Relaxed structures: NiCu2In

One point defect at a time was put into NiCu2In: Cu-on-Ni antisite; Ni-on-Cu antisite. The perfect cell has 32 atoms. Its lattice was held, and the atoms relaxed.

A neutral Cu-on-Ni antisite in NiCu2In (P4/mmm), 32-atom cell, relaxed in r2SCAN:
{"group": "I4/mmm", "cell": {"a": 10.486, "c": 7.767}, "sites": [["Cu", "2a", 0, 0, 0], ["Cu", "16k", 0.1249, 0.3751, 0.25], ["Cu", "16m", 0.1259, 0.1259, 0.2499], ["In", "8i", 0, 0.2526, 0], ["In", "8j", 0, 0.2496, 0.5], ["Ni", "2b", 0, 0, 0.5], ["Ni", "4c", 0, 0.5, 0], ["Ni", "8h", 0.2495, 0.2495, 0]]}

A neutral Cu-on-Ni antisite in NiCu2In (P4/mmm), 32-atom cell, relaxed in PBEsol:
{"group": "I4/mmm", "cell": {"a": 10.451, "c": 7.714}, "sites": [["Cu", "2a", 0, 0, 0], ["Cu", "16k", 0.1249, 0.3751, 0.25], ["Cu", "16m", 0.1258, 0.1258, 0.2499], ["In", "8i", 0, 0.2525, 0], ["In", "8j", 0, 0.2496, 0.5], ["Ni", "2b", 0, 0, 0.5], ["Ni", "4c", 0, 0.5, 0], ["Ni", "8h", 0.2496, 0.2496, 0]]}

A neutral Ni-on-Cu antisite in NiCu2In (P4/mmm), 32-atom cell, relaxed in r2SCAN:
{"group": "Fmmm", "cell": {"a": 7.767, "b": 14.829, "c": 14.829}, "sites": [["Cu", "4b", 0, 0, 0.5], ["Cu", "8c", 0, 0.25, 0.25], ["Cu", "8h", 0, 0.2488, 0.5], ["Cu", "8i", 0, 0, 0.251], ["Cu", "16m", 0, 0.1236, 0.1251], ["Cu", "16m", 0, 0.1251, 0.3756], ["In", "16k", 0.25, 0.1259, 0.25], ["In", "16o", 0.2466, 0.1231, 0], ["Ni", "4a", 0, 0, 0], ["Ni", "16j", 0.25, 0.25, 0.1237], ["Ni", "16n", 0.2493, 0, 0.1264]]}

A neutral Ni-on-Cu antisite in NiCu2In (P4/mmm), 32-atom cell, relaxed in PBEsol:
{"group": "Fmmm", "cell": {"a": 7.714, "b": 14.78, "c": 14.78}, "sites": [["Cu", "4a", 0, 0, 0], ["Cu", "8c", 0, 0.25, 0.25], ["Cu", "8h", 0, 0.2488, 0], ["Cu", "8i", 0, 0, 0.2491], ["Cu", "16m", 0, 0.1237, 0.3749], ["Cu", "16m", 0, 0.1251, 0.1244], ["In", "16k", 0.25, 0.1258, 0.25], ["In", "16o", 0.2467, 0.1232, 0.5], ["Ni", "4b", 0, 0, 0.5], ["Ni", "16j", 0.25, 0.25, 0.1238], ["Ni", "16n", 0.2494, 0, 0.3738]]}
